PrSmO3 (P2/m)

The starting structure is that of Pr2O3 (P-3m1), with 1/2 of the Pr replaced by Sm in one ordered arrangement.

How was it computed?
The DFT code relaxed the cell in PBEsol, with the DFT code's soft PAW datasets, plane waves to 420 eV, Gaussian smearing of 0.1 eV. A copy was also relaxed with the machine-learned potential SevenNet-l3i5.

Computing times, on virtual CPUs of a shared Intel Xeon (Granite Rapids) server
Method | k-points | One run
PBEsol | 6×9×5 | 65 s on 12 CPUs
HSE06 | 3×5×3 | 18 min on 4 CPUs
SevenNet-l3i5 | n/a | under 1 s on 1 CPU
One run is the wall time to compute the 10-atom cell from scratch, at fixed geometry with those k-points, plus any analysis of its bands, orbitals and charges, which differs between methods.

The density of states is a broadened average over interpolated bands, and can be 20% or more from the value at the Fermi level itself. PBEsol often misses the gap of magnetic compounds like this one. PBEsol: Without U the 4f levels lie too near the Fermi level. Bulk PrSmO3 was computed with parallel spins. At its relaxed geometry under PBEsol, the lower of two antiparallel starts ends about 70 meV per magnetic atom higher, and no other order was tried.

Where are the atoms?
The crystal is monoclinic (P2/m). Its primitive cell in extended XYZ format, in Å:
10
Lattice="5.8085 0 0.0162 0 3.7787 0 0.0178 0 6.4899" pbc="T T T"
O 2.064 0 2.201
O 3.771 1.889 1.13
O 0 0 0
O 2.055 1.889 5.376
O 3.762 0 4.305
O 0.009 1.889 3.245
Pr 4.39 0 2.167
Pr 1.436 0 4.339
Sm 1.397 1.889 1.094
Sm 4.429 1.889 5.412

What does the calculation predict?
Property | PBEsol | SevenNet-l3i5
Formation energy (eV/atom) | −3.317 | −3.352
Spin moment per atom (μB) | 1.40 | n/a
Volume per atom (Å³) | 14.24 | 15.58
Bulk modulus (GPa) | n/a | 124
Density of states within 0.4 eV of E_F (states/eV per atom) | 2.42 | n/a

It has no band gap in PBEsol, and the states at the Fermi level are mainly Sm f and Pr f. r2SCAN in a DFT program has no result, as it didn't converge within the allowed steps.

What is known of its stability?
At 0 K, SevenNet-l3i5 finds no imaginary vibration in a supercell of 80 atoms.